Relaxed structures: Ti2Fe4InAs

In Ti2Fe4InAs, one In atom in 4 was replaced by Zn or Pb. All runs used one cell of 32 atoms, in which the atoms and the lattice relaxed.

Pb substituting for In in Ti2Fe4InAs (R-3m), 1 in 4, spin-polarized, relaxed in PBE (VASP):
{"group": "R-3m", "cell": {"a": 8.383, "c": 20.54}, "sites": [["As", "3a", 0, 0, 0], ["As", "9e", 0, 0.5, 0], ["Fe", "6c", 0, 0, 0.118], ["Fe", "6c", 0, 0, 0.3696], ["Fe", "18h", 0.0003, 0.5002, 0.6297], ["Fe", "18h", 0.0018, 0.5009, 0.8827], ["In", "9d", 0, 0.5, 0.5], ["Pb", "3b", 0, 0, 0.5], ["Ti", "6c", 0, 0, 0.2511], ["Ti", "18h", 0.0026, 0.5013, 0.7482]]}
